Relaxed structures: TiW

In TiW, every Ti atom was replaced by Nb, Mo or Ta. Each began in the structure of TiW, and the atoms and the lattice relaxed within its symmetry.

MoW (Cmmm), held on the lattice of TiW, relaxed in PBE:
{"group": "Cmmm", "cell": {"a": 3.173, "b": 4.55, "c": 4.485}, "sites": [["Mo", "2a", 0, 0, 0], ["W", "2c", 0, 0.5, 0.5]]}
